Relaxed structures: Ir4Rh5Ni

A uniaxial stress strained Ir4Rh5Ni along [001]. Positive strain is tensile. The atoms and the rest of the lattice relaxed, so that the only stress is the imposed one.

Ir4Rh5Ni (P4/mmm), relaxed in r2SCAN (VASP):
{"group": "P4/mmm", "cell": {"a": 2.701, "c": 18.735}, "sites": [["Ir", "2g", 0, 0, 0.1924], ["Ir", "2g", 0, 0, 0.3978], ["Ni", "1a", 0, 0, 0], ["Rh", "1d", 0.5, 0.5, 0.5], ["Rh", "2h", 0.5, 0.5, 0.0918], ["Rh", "2h", 0.5, 0.5, 0.2951]]}

Ir4Rh5Ni (P4/mmm), relaxed in PBEsol (VASP):
{"group": "P4/mmm", "cell": {"a": 2.685, "c": 18.649}, "sites": [["Ir", "2g", 0, 0, 0.1927], ["Ir", "2g", 0, 0, 0.3978], ["Ni", "1a", 0, 0, 0], ["Rh", "1d", 0.5, 0.5, 0.5], ["Rh", "2h", 0.5, 0.5, 0.0925], ["Rh", "2h", 0.5, 0.5, 0.2954]]}

Ir4Rh5Ni (P4/mmm), -0.5% uniaxial strain along [001], relaxed in r2SCAN (VASP):
{"group": "P4/mmm", "cell": {"a": 2.705, "c": 18.641}, "sites": [["Ir", "2g", 0, 0, 0.1922], ["Ir", "2g", 0, 0, 0.3977], ["Ni", "1a", 0, 0, 0], ["Rh", "1d", 0.5, 0.5, 0.5], ["Rh", "2h", 0.5, 0.5, 0.0915], ["Rh", "2h", 0.5, 0.5, 0.2949]]}

Ir4Rh5Ni (P4/mmm), -0.5% uniaxial strain along [001], relaxed in PBEsol (VASP):
{"group": "P4/mmm", "cell": {"a": 2.689, "c": 18.556}, "sites": [["Ir", "2g", 0, 0, 0.1925], ["Ir", "2g", 0, 0, 0.3978], ["Ni", "1a", 0, 0, 0], ["Rh", "1d", 0.5, 0.5, 0.5], ["Rh", "2h", 0.5, 0.5, 0.0922], ["Rh", "2h", 0.5, 0.5, 0.2952]]}

Ir4Rh5Ni (P4/mmm), -1% uniaxial strain along [001], relaxed in r2SCAN (VASP):
{"group": "P4/mmm", "cell": {"a": 2.71, "c": 18.548}, "sites": [["Ir", "2g", 0, 0, 0.192], ["Ir", "2g", 0, 0, 0.3976], ["Ni", "1a", 0, 0, 0], ["Rh", "1d", 0.5, 0.5, 0.5], ["Rh", "2h", 0.5, 0.5, 0.0912], ["Rh", "2h", 0.5, 0.5, 0.2948]]}

Ir4Rh5Ni (P4/mmm), -1% uniaxial strain along [001], relaxed in PBEsol (VASP):
{"group": "P4/mmm", "cell": {"a": 2.693, "c": 18.463}, "sites": [["Ir", "2g", 0, 0, 0.1923], ["Ir", "2g", 0, 0, 0.3977], ["Ni", "1a", 0, 0, 0], ["Rh", "1d", 0.5, 0.5, 0.5], ["Rh", "2h", 0.5, 0.5, 0.0919], ["Rh", "2h", 0.5, 0.5, 0.2951]]}

Ir4Rh5Ni (P4/mmm), -1.5% uniaxial strain along [001], relaxed in r2SCAN (VASP):
{"group": "P4/mmm", "cell": {"a": 2.714, "c": 18.454}, "sites": [["Ir", "2g", 0, 0, 0.1918], ["Ir", "2g", 0, 0, 0.3975], ["Ni", "1a", 0, 0, 0], ["Rh", "1d", 0.5, 0.5, 0.5], ["Rh", "2h", 0.5, 0.5, 0.0909], ["Rh", "2h", 0.5, 0.5, 0.2947]]}

Ir4Rh5Ni (P4/mmm), -1.5% uniaxial strain along [001], relaxed in PBEsol (VASP):
{"group": "P4/mmm", "cell": {"a": 2.697, "c": 18.37}, "sites": [["Ir", "2g", 0, 0, 0.1921], ["Ir", "2g", 0, 0, 0.3976], ["Ni", "1a", 0, 0, 0], ["Rh", "1d", 0.5, 0.5, 0.5], ["Rh", "2h", 0.5, 0.5, 0.0916], ["Rh", "2h", 0.5, 0.5, 0.2949]]}

Ir4Rh5Ni (P4/mmm), -1.5% uniaxial strain along [001], other dimensions held, relaxed in r2SCAN (VASP):
{"group": "P4/mmm", "cell": {"a": 2.701, "c": 18.454}, "sites": [["Ir", "2g", 0, 0, 0.1918], ["Ir", "2g", 0, 0, 0.3975], ["Ni", "1a", 0, 0, 0], ["Rh", "1d", 0.5, 0.5, 0.5], ["Rh", "2h", 0.5, 0.5, 0.0909], ["Rh", "2h", 0.5, 0.5, 0.2947]]}

Ir4Rh5Ni (P4/mmm), -1.5% uniaxial strain along [001], other dimensions held, relaxed in PBEsol (VASP):
{"group": "P4/mmm", "cell": {"a": 2.685, "c": 18.37}, "sites": [["Ir", "2g", 0, 0, 0.1921], ["Ir", "2g", 0, 0, 0.3976], ["Ni", "1a", 0, 0, 0], ["Rh", "1d", 0.5, 0.5, 0.5], ["Rh", "2h", 0.5, 0.5, 0.0915], ["Rh", "2h", 0.5, 0.5, 0.2949]]}
